Relaxed structures: AgAlCl4

In AgAlCl4, a fraction x of the Al atoms was replaced by In. Every composition used one cell of 12 atoms with 2 of these sites, and the atoms and the lattice relaxed.

AgAlCl4 (P-1), relaxed in PBE+D3(BJ) (VASP):
{"group": "P-1", "cell": {"a": 3.501, "b": 6.087, "c": 6.799, "alpha": 76.73, "beta": 90.0, "gamma": 73.3}, "sites": [["Ag", "1f", 0.5, 0, 0.5], ["Al", "1a", 0, 0, 0], ["Cl", "2i", 0.1202, 0.7592, 0.3175], ["Cl", "2i", 0.3822, 0.2357, 0.0904]]}

AgInCl4 (P-1), relaxed in PBE+D3(BJ) (VASP):
{"group": "P-1", "cell": {"a": 3.819, "b": 6.216, "c": 6.814, "alpha": 78.34, "beta": 89.99, "gamma": 72.11}, "sites": [["Ag", "1f", 0.5, 0, 0.5], ["Cl", "2i", 0.121, 0.758, 0.3446], ["Cl", "2i", 0.374, 0.252, 0.1022], ["In", "1a", 0, 0, 0]]}
